Relaxed structures: GaAlAs2

The crystal structure of GaAlAs2 was changed from Cm to P-4m2 or P3m1. The composition was held, and the atoms and the lattice relaxed within each structure's symmetry.

GaAlAs2 (P-4m2), relaxed in LDA:
{"group": "P-4m2", "cell": {"a": 3.974, "c": 5.612}, "sites": [["Al", "1c", 0.5, 0.5, 0.5], ["As", "2g", 0, 0.5, 0.2498], ["Ga", "1a", 0, 0, 0]]}

GaAlAs2 (P3m1), relaxed in LDA:
{"group": "P3m1", "cell": {"a": 3.96, "c": 6.524}, "sites": [["Al", "1a", 0, 0, 0.9972], ["As", "1a", 0, 0, 0.6218], ["As", "1c", "2/3", "1/3", 0.1221], ["Ga", "1c", "2/3", "1/3", 0.4952]]}
